Relaxed structures: ZnGeSe2

In ZnGeSe2, every Se atom was replaced by S or Te. Each began in the structure of ZnGeSe2, and the atoms and the lattice relaxed within its symmetry.

ZnGeSe2 (P3m1), relaxed in rev-vdW-DF2 (Quantum ESPRESSO):
{"group": "P3m1", "cell": {"a": 3.983, "c": 6.838}, "sites": [["Ge", "1b", "1/3", "2/3", 0.4434], ["Se", "1a", 0, 0, 0.6373], ["Se", "1c", "2/3", "1/3", 0.1306], ["Zn", "1a", 0, 0, 0.9997]]}

ZnGeSe2 (P3m1), relaxed in LDA (GPAW):
{"group": "P3m1", "cell": {"a": 3.908, "c": 6.624}, "sites": [["Ge", "1b", "1/3", "2/3", 0.4392], ["Se", "1a", 0, 0, 0.6369], ["Se", "1c", "2/3", "1/3", 0.1339], ["Zn", "1a", 0, 0, 0.001]]}

ZnGeSe2 (P3m1), relaxed in vdW-DF3-opt1 (Quantum ESPRESSO):
{"group": "P3m1", "cell": {"a": 3.959, "c": 6.77}, "sites": [["Ge", "1b", "1/3", "2/3", 0.4417], ["Se", "1a", 0, 0, 0.6371], ["Se", "1c", "2/3", "1/3", 0.1321], ["Zn", "1a", 0, 0, 0.0001]]}

ZnGeS2 (P3m1), relaxed in rev-vdW-DF2 (Quantum ESPRESSO):
{"group": "P3m1", "cell": {"a": 3.798, "c": 6.571}, "sites": [["Ge", "1b", "1/3", "2/3", 0.4468], ["S", "1a", 0, 0, 0.6402], ["S", "1c", "2/3", "1/3", 0.1253], ["Zn", "1a", 0, 0, 0.9987]]}

ZnGeS2 (P3m1), relaxed in LDA (GPAW):
{"group": "P3m1", "cell": {"a": 3.731, "c": 6.366}, "sites": [["Ge", "1b", "1/3", "2/3", 0.4421], ["S", "1a", 0, 0, 0.6398], ["S", "1c", "2/3", "1/3", 0.1291], ["Zn", "1a", 0, 0, 0]]}

ZnGeS2 (P3m1), relaxed in vdW-DF3-opt1 (Quantum ESPRESSO):
{"group": "P3m1", "cell": {"a": 3.778, "c": 6.51}, "sites": [["Ge", "1b", "1/3", "2/3", 0.4452], ["S", "1a", 0, 0, 0.64], ["S", "1c", "2/3", "1/3", 0.1268], ["Zn", "1a", 0, 0, 0.999]]}

ZnGeTe2 (P3m1), relaxed in rev-vdW-DF2 (Quantum ESPRESSO):
{"group": "P3m1", "cell": {"a": 4.275, "c": 7.204}, "sites": [["Ge", "1b", "1/3", "2/3", 0.4371], ["Te", "1a", 0, 0, 0.6325], ["Te", "1c", "2/3", "1/3", 0.1392], ["Zn", "1a", 0, 0, 0.0022]]}

ZnGeTe2 (P3m1), relaxed in LDA (GPAW):
{"group": "P3m1", "cell": {"a": 4.187, "c": 6.967}, "sites": [["Ge", "1b", "1/3", "2/3", 0.4335], ["Te", "1a", 0, 0, 0.6323], ["Te", "1c", "2/3", "1/3", 0.1415], ["Zn", "1a", 0, 0, 0.0037]]}

ZnGeTe2 (P3m1), relaxed in vdW-DF3-opt1 (Quantum ESPRESSO):
{"group": "P3m1", "cell": {"a": 4.251, "c": 7.139}, "sites": [["Ge", "1b", "1/3", "2/3", 0.436], ["Te", "1a", 0, 0, 0.6323], ["Te", "1c", "2/3", "1/3", 0.1402], ["Zn", "1a", 0, 0, 0.0025]]}

ZnGeS2 (P3m1), held on the lattice of ZnGeSe2, relaxed in r2SCAN+rVV10 (VASP):
{"group": "P3m1", "cell": {"a": 3.957, "c": 6.829}, "sites": [["Ge", "1b", "1/3", "2/3", 0.4631], ["S", "1a", 0, 0, 0.6406], ["S", "1c", "2/3", "1/3", 0.1044], ["Zn", "1a", 0, 0, 0.003]]}

ZnGeS2 (P3m1), held on the lattice of ZnGeSe2, relaxed in rev-vdW-DF2 (Quantum ESPRESSO):
{"group": "P3m1", "cell": {"a": 3.983, "c": 6.838}, "sites": [["Ge", "1b", "1/3", "2/3", 0.4607], ["S", "1a", 0, 0, 0.6398], ["S", "1c", "2/3", "1/3", 0.1092], ["Zn", "1a", 0, 0, 0.0012]]}

ZnGeS2 (P3m1), held on the lattice of ZnGeSe2, relaxed in LDA (GPAW):
{"group": "P3m1", "cell": {"a": 3.909, "c": 6.621}, "sites": [["Ge", "1b", "1/3", "2/3", 0.4551], ["S", "1a", 0, 0, 0.64], ["S", "1c", "2/3", "1/3", 0.1138], ["Zn", "1a", 0, 0, 0.002]]}

ZnGeS2 (P3m1), held on the lattice of ZnGeSe2, relaxed in vdW-DF3-opt1 (Quantum ESPRESSO):
{"group": "P3m1", "cell": {"a": 3.959, "c": 6.77}, "sites": [["Ge", "1b", "1/3", "2/3", 0.4587], ["S", "1a", 0, 0, 0.6397], ["S", "1c", "2/3", "1/3", 0.1112], ["Zn", "1a", 0, 0, 0.0014]]}
